Relaxed structures: TaCu2

Films of TaCu2 with (11-20) faces were cut to different thicknesses. Each has the bulk's composition, and bare surfaces. The in-plane lattice was held at the bulk's, and all atoms relaxed.

TaCu2 (P6/mmm), relaxed in PBEsol:
{"group": "P6/mmm", "cell": {"a": 4.211, "c": 2.596}, "sites": [["Cu", "2d", "1/3", "2/3", 0.5], ["Ta", "1a", 0, 0, 0]]}

TaCu2 (P6/mmm), relaxed in r2SCAN+SOC:
{"group": "P6/mmm", "cell": {"a": 4.231, "c": 2.607}, "sites": [["Cu", "2d", "1/3", "2/3", 0.5], ["Ta", "1a", 0, 0, 0]]}

The (11-20) surface of TaCu2 (P6/mmm), 4.2 Å film, relaxed in r2SCAN:
6
Lattice="2.6039 0 0 0 7.334 0 0 0 15.1077" pbc="T T F"
Cu 1.302 1.361 6.268
Cu 1.302 5.973 6.268
Ta 0 3.667 6.951
Ta 0 0 8.156
Cu 1.302 2.306 8.84
Cu 1.302 5.028 8.84

The (11-20) surface of TaCu2 (P6/mmm), 4.2 Å film, relaxed in PBEsol:
6
Lattice="2.5958 0 0 0 7.2933 0 0 0 15.1077" pbc="T T F"
Cu 1.298 1.371 6.26
Cu 1.298 5.923 6.26
Ta 0 3.647 6.988
Ta 0 0 8.119
Cu 1.298 2.276 8.848
Cu 1.298 5.017 8.848

The (11-20) surface of TaCu2 (P6/mmm), 4.2 Å film, relaxed in r2SCAN+SOC:
6
Lattice="2.6071 0 0 0 7.328 0 0 0 15.1077" pbc="T T F"
Cu 1.304 1.362 6.265
Cu 1.304 5.966 6.265
Ta 0 3.664 6.96
Ta 0 0 8.148
Cu 1.304 2.302 8.842
Cu 1.304 5.026 8.842

The (11-20) surface of TaCu2 (P6/mmm), 6.3 Å film, relaxed in r2SCAN:
9
Lattice="2.6039 0 0 0 7.334 0 0 0 17.2153" pbc="T T F"
Cu 1.302 1.246 6.449
Cu 1.302 6.088 6.449
Ta 0 3.667 6.618
Ta 0 0 8.608
Cu 1.302 2.421 8.608
Cu 1.302 4.913 8.608
Ta 0 3.667 10.597
Cu 1.302 1.246 10.766
Cu 1.302 6.088 10.766

The (11-20) surface of TaCu2 (P6/mmm), 6.3 Å film, relaxed in PBEsol:
9
Lattice="2.5958 0 0 0 7.2933 0 0 0 17.2153" pbc="T T F"
Cu 1.298 1.241 6.462
Cu 1.298 6.052 6.462
Ta 0 3.647 6.627
Ta 0 0 8.608
Cu 1.298 2.411 8.608
Cu 1.298 4.882 8.608
Ta 0 3.647 10.588
Cu 1.298 1.241 10.754
Cu 1.298 6.052 10.754

The (11-20) surface of TaCu2 (P6/mmm), 6.3 Å film, relaxed in r2SCAN+SOC:
9
Lattice="2.6071 0 0 0 7.328 0 0 0 17.2153" pbc="T T F"
Cu 1.304 1.246 6.452
Cu 1.304 6.082 6.452
Ta 0 3.664 6.622
Ta 0 0 8.608
Cu 1.304 2.418 8.608
Cu 1.304 4.91 8.608
Ta 0 3.664 10.593
Cu 1.304 1.246 10.764
Cu 1.304 6.082 10.764

The (11-20) surface of TaCu2 (P6/mmm), 8.4 Å film, relaxed in r2SCAN:
12
Lattice="2.6039 0 0 0 7.334 0 0 0 19.323" pbc="T T F"
Cu 1.302 1.264 6.432
Cu 1.302 6.07 6.432
Ta 0 3.667 6.628
Ta 0 0 8.503
Cu 1.302 2.451 8.645
Cu 1.302 4.883 8.645
Cu 1.302 1.216 10.678
Cu 1.302 6.118 10.678
Ta 0 3.667 10.82
Ta 0 0 12.695
Cu 1.302 2.403 12.891
Cu 1.302 4.931 12.891

The (11-20) surface of TaCu2 (P6/mmm), 8.4 Å film, relaxed in PBEsol:
12
Lattice="2.5958 0 0 0 7.2933 0 0 0 19.323" pbc="T T F"
Cu 1.298 1.257 6.449
Cu 1.298 6.036 6.449
Ta 0 3.647 6.647
Ta 0 0 8.515
Cu 1.298 2.436 8.649
Cu 1.298 4.858 8.649
Cu 1.298 1.211 10.674
Cu 1.298 6.082 10.674
Ta 0 3.647 10.808
Ta 0 0 12.676
Cu 1.298 2.389 12.874
Cu 1.298 4.904 12.874

The (11-20) surface of TaCu2 (P6/mmm), 8.4 Å film, relaxed in r2SCAN+SOC:
12
Lattice="2.6071 0 0 0 7.328 0 0 0 19.323" pbc="T T F"
Cu 1.304 1.264 6.436
Cu 1.304 6.064 6.436
Ta 0 3.664 6.629
Ta 0 0 8.504
Cu 1.304 2.449 8.647
Cu 1.304 4.879 8.647
Cu 1.304 1.215 10.676
Cu 1.304 6.113 10.676
Ta 0 3.664 10.819
Ta 0 0 12.694
Cu 1.304 2.4 12.887
Cu 1.304 4.928 12.887

The (11-20) surface of TaCu2 (P6/mmm), 10.5 Å film, relaxed in r2SCAN:
15
Lattice="2.6039 0 0 0 7.334 0 0 0 21.4306" pbc="T T F"
Cu 1.302 1.258 6.429
Cu 1.302 6.076 6.429
Ta 0 3.667 6.629
Ta 0 0 8.523
Cu 1.302 2.434 8.634
Cu 1.302 4.9 8.634
Cu 1.302 1.2 10.715
Ta 0 3.667 10.715
Cu 1.302 6.134 10.715
Cu 1.302 2.434 12.796
Cu 1.302 4.9 12.796
Ta 0 0 12.908
Ta 0 3.667 14.801
Cu 1.302 1.258 15.002
Cu 1.302 6.076 15.002

The (11-20) surface of TaCu2 (P6/mmm), 10.5 Å film, relaxed in PBEsol:
15
Lattice="2.5958 0 0 0 7.2933 0 0 0 21.4306" pbc="T T F"
Cu 1.298 1.251 6.452
Cu 1.298 6.043 6.452
Ta 0 3.647 6.655
Ta 0 0 8.54
Cu 1.298 2.42 8.644
Cu 1.298 4.873 8.644
Cu 1.298 1.195 10.715
Ta 0 3.647 10.715
Cu 1.298 6.099 10.715
Cu 1.298 2.42 12.786
Cu 1.298 4.873 12.786
Ta 0 0 12.891
Ta 0 3.647 14.775
Cu 1.298 1.251 14.978
Cu 1.298 6.043 14.978

The (11-20) surface of TaCu2 (P6/mmm), 10.5 Å film, relaxed in r2SCAN+SOC:
15
Lattice="2.6071 0 0 0 7.328 0 0 0 21.4306" pbc="T T F"
Cu 1.304 1.257 6.434
Cu 1.304 6.071 6.434
Ta 0 3.664 6.631
Ta 0 0 8.525
Cu 1.304 2.432 8.636
Cu 1.304 4.896 8.636
Cu 1.304 1.199 10.715
Ta 0 3.664 10.715
Cu 1.304 6.129 10.715
Cu 1.304 2.432 12.794
Cu 1.304 4.896 12.794
Ta 0 0 12.906
Ta 0 3.664 14.799
Cu 1.304 1.257 14.997
Cu 1.304 6.071 14.997
